Computed properties of TlLiIBr (R3m)

This crystal was built from RbLiClBr (R3m; itself made from LiCl by substitution) by replacing Cl by I, then replacing Rb by Tl.

How was it computed?
We optimised the atoms and lattice with plane-wave PBEsol in our DFT code, keeping the symmetry. We then ran G0W0@PBE (VASP) on the result. For comparison we relaxed it with the machine-learned potential PET-OMat-S.

Computing times, on virtual CPUs of a shared Intel Xeon (Granite Rapids) server
Method | k-points | One run
PBEsol (our DFT code) | 7×7×7 | not given
r2SCAN (GPAW) | 7×7×7 | 7.6 min on 2 CPUs
HSE06@PBE (GPAW) | 4×4×4 | 3.1 min on 2 CPUs
G0W0@PBE (VASP) | 3×3×3 | not given
PET-OMat-S | n/a | under 1 s on 1 CPU
One run is the wall time to compute the 4-atom cell from scratch, at fixed geometry with those k-points, plus any analysis of its bands, orbitals and charges, which differs between methods.

The G0W0@PBE k-mesh misses a band edge, which was reached by a step of 0.77 eV along the PBEsol bands. Spin-orbit coupling is left out of the properties listed below, though the crystal holds I and Tl. The formation energy's elemental references include the Br2 molecule and the I2 molecule.

Where are the atoms?
data_TlLiIBr
_symmetry_space_group_name_H-M 'R3m'
_symmetry_Int_Tables_number 160
_cell_length_a 4.253
_cell_length_b 4.253
_cell_length_c 22.754
_cell_angle_alpha 90
_cell_angle_beta 90
_cell_angle_gamma 120
loop_
_atom_site_label
_atom_site_fract_x
_atom_site_fract_y
_atom_site_fract_z
Li1 0 0 0.0075
I1 0 0 0.2642
Br1 0 0 0.7324
Tl1 0 0 0.496

What does the calculation predict?
Property | Method and value
Band gap (eV) | PBEsol gives 1.80, G0W0@PBE gives 3.09
Formation energy (eV/atom) | PBEsol gives −1.136, PET-OMat-S gives −1.145
Volume per atom (Å³) | PBEsol gives 29.70, PET-OMat-S gives 32.13
Mean static permittivity | PBEsol gives 19.7
Bulk modulus (GPa) | PBEsol gives 21, PET-OMat-S gives 17
Harmonic-mean electron mass (m_e) | PBEsol gives 0.377

In PBEsol the gap is indirect; the valence edge is mainly I p, Br p and Tl s.

What is known of its stability?
At 0 K, PBEsol finds no imaginary vibration at the zone centre.